Relaxed structures: MgAl2Se4

Superlattices of MgAl2Se4 and MgAl2S4 were built with (001) interfaces. Each has n planes of Se and then n of S, and n was varied. Each stands free: its atoms and lattice relaxed, so the two kinds of layer share one in-plane lattice. The two pure crystals are given unstrained, in the same structure.

MgAl2Se4 (I-4), relaxed in TPSS (VASP):
{"group": "I-4", "cell": {"a": 5.806, "c": 10.748}, "sites": [["Al", "2b", 0, 0, 0.5], ["Al", "2d", 0, 0.5, 0.75], ["Mg", "2a", 0, 0, 0], ["Se", "8g", 0.2352, 0.7633, 0.366]]}

MgAl2Se2S2 (C2), 1 + 1 superlattice, relaxed in HSE06 (VASP):
{"group": "C2", "cell": {"a": 7.909, "b": 10.415, "c": 5.598, "beta": 133.72}, "sites": [["Al", "2a", 0, 0.4965, 0], ["Al", "2b", 0, 0.2549, 0.5], ["Mg", "2a", 0, 0.9923, 0], ["S", "4c", 0.2199, 0.3701, 0.9734], ["Se", "4c", 0.2336, 0.6331, 0.4756]]}

MgAl2Se2S2 (C2), 1 + 1 superlattice, relaxed in PBEsol (VASP):
{"group": "C2", "cell": {"a": 7.861, "b": 10.331, "c": 5.556, "beta": 133.7}, "sites": [["Al", "2a", 0, 0.4968, 0], ["Al", "2b", 0, 0.2544, 0.5], ["Mg", "2a", 0, 0.9918, 0], ["S", "4c", 0.2253, 0.3672, 0.9842], ["Se", "4c", 0.2277, 0.6363, 0.4771]]}

MgAl2Se2S2 (C2), 1 + 1 superlattice, relaxed in r2SCAN (VASP):
{"group": "C2", "cell": {"a": 7.901, "b": 10.42, "c": 5.59, "beta": 133.76}, "sites": [["Al", "2a", 0, 0.4965, 0], ["Al", "2b", 0, 0.2548, 0.5], ["Mg", "2a", 0, 0.9922, 0], ["S", "4c", 0.2207, 0.37, 0.9748], ["Se", "4c", 0.2333, 0.6333, 0.4762]]}

MgAl2Se2S2 (C2), 1 + 1 superlattice, relaxed in TPSS (VASP):
{"group": "C2", "cell": {"a": 7.954, "b": 10.419, "c": 5.626, "beta": 133.68}, "sites": [["Al", "2a", 0, 0.4966, 0], ["Al", "2b", 0, 0.2548, 0.5], ["Mg", "2a", 0, 0.9916, 0], ["S", "4c", 0.2203, 0.3694, 0.975], ["Se", "4c", 0.2321, 0.6341, 0.4758]]}

MgAl2Se2S2 (P-4), 2 + 2 superlattice, relaxed in PBEsol (VASP):
{"group": "P-4", "cell": {"a": 5.617, "c": 10.323}, "sites": [["Al", "1b", 0, 0, 0.5], ["Al", "1c", 0.5, 0.5, 0], ["Al", "2g", 0, 0.5, 0.2598], ["Mg", "1a", 0, 0, 0], ["Mg", "1d", 0.5, 0.5, 0.5], ["S", "4h", 0.2266, 0.2429, 0.3748], ["Se", "4h", 0.2518, 0.2746, 0.856]]}

MgAl2Se2S2 (P-4), 2 + 2 superlattice, relaxed in r2SCAN (VASP):
{"group": "P-4", "cell": {"a": 5.647, "c": 10.41}, "sites": [["Al", "1b", 0, 0, 0.5], ["Al", "1c", 0.5, 0.5, 0], ["Al", "2g", 0, 0.5, 0.2606], ["Mg", "1a", 0, 0, 0], ["Mg", "1d", 0.5, 0.5, 0.5], ["S", "4h", 0.2218, 0.2472, 0.3775], ["Se", "4h", 0.2581, 0.2685, 0.8591]]}

MgAl2Se2S2 (P-4), 2 + 2 superlattice, relaxed in TPSS (VASP):
{"group": "P-4", "cell": {"a": 5.688, "c": 10.406}, "sites": [["Al", "1b", 0, 0, 0.5], ["Al", "1c", 0.5, 0.5, 0], ["Al", "2g", 0, 0.5, 0.2607], ["Mg", "1a", 0, 0, 0], ["Mg", "1d", 0.5, 0.5, 0.5], ["S", "4h", 0.2215, 0.2467, 0.3771], ["Se", "4h", 0.2575, 0.27, 0.8581]]}

MgAl2S4 (I-4), relaxed in HSE06 (VASP):
{"group": "I-4", "cell": {"a": 5.527, "c": 10.147}, "sites": [["Al", "2b", 0, 0, 0.5], ["Al", "2d", 0, 0.5, 0.75], ["Mg", "2a", 0, 0, 0], ["S", "8g", 0.2268, 0.2426, 0.6302]]}

MgAl2S4 (I-4), relaxed in PBEsol (VASP):
{"group": "I-4", "cell": {"a": 5.493, "c": 10.065}, "sites": [["Al", "2b", 0, 0, 0.5], ["Al", "2d", 0, 0.5, 0.75], ["Mg", "2a", 0, 0, 0], ["S", "8g", 0.2327, 0.2374, 0.633]]}

MgAl2S4 (I-4), relaxed in r2SCAN (VASP):
{"group": "I-4", "cell": {"a": 5.513, "c": 10.151}, "sites": [["Al", "2b", 0, 0, 0.5], ["Al", "2d", 0, 0.5, 0.75], ["Mg", "2a", 0, 0, 0], ["S", "8g", 0.2279, 0.2419, 0.6305]]}

MgAl2S4 (I-4), relaxed in TPSS (VASP):
{"group": "I-4", "cell": {"a": 5.558, "c": 10.145}, "sites": [["Al", "2b", 0, 0, 0.5], ["Al", "2d", 0, 0.5, 0.75], ["Mg", "2a", 0, 0, 0], ["S", "8g", 0.2273, 0.2416, 0.6308]]}
